Relaxed structures: AlGa3O6

In AlGa3O6, every Al atom was replaced by Sc, In or Gd. Each began in the structure of AlGa3O6, and the atoms and the lattice relaxed within its symmetry.

ScGa3O6 (Cm), held on the lattice of AlGa3O6, relaxed in PBEsol (VASP):
{"group": "Cm", "cell": {"a": 12.148, "b": 3.006, "c": 5.775, "beta": 103.97}, "sites": [["Ga", "2a", 0.0924, 0, 0.7919], ["Ga", "2a", 0.3431, 0, 0.6902], ["Ga", "2a", 0.3997, 0.5, 0.2012], ["O", "2a", 0.0055, 0.5, 0.7568], ["O", "2a", 0.1734, 0, 0.5657], ["O", "2a", 0.1786, 0, 0.0955], ["O", "2a", 0.3302, 0.5, 0.8878], ["O", "2a", 0.3336, 0.5, 0.4533], ["O", "2a", 0.4875, 0, 0.2495], ["Sc", "2a", 0.1561, 0.5, 0.3082]]}
